Relaxed structures: Nb2VN3

In Nb2VN3, every Nb atom was replaced by Zr or Ta. Each began in the structure of Nb2VN3, and the atoms and the lattice relaxed within its symmetry.

Zr2VN3 (P-6m2), held on the lattice of Nb2VN3, relaxed in PBE (VASP):
{"group": "P-6m2", "cell": {"a": 2.901, "c": 8.413}, "sites": [["N", "1d", "1/3", "2/3", 0.5], ["N", "2h", "1/3", "2/3", 0.1464], ["V", "1e", "2/3", "1/3", 0], ["Zr", "2i", "2/3", "1/3", 0.3261]]}
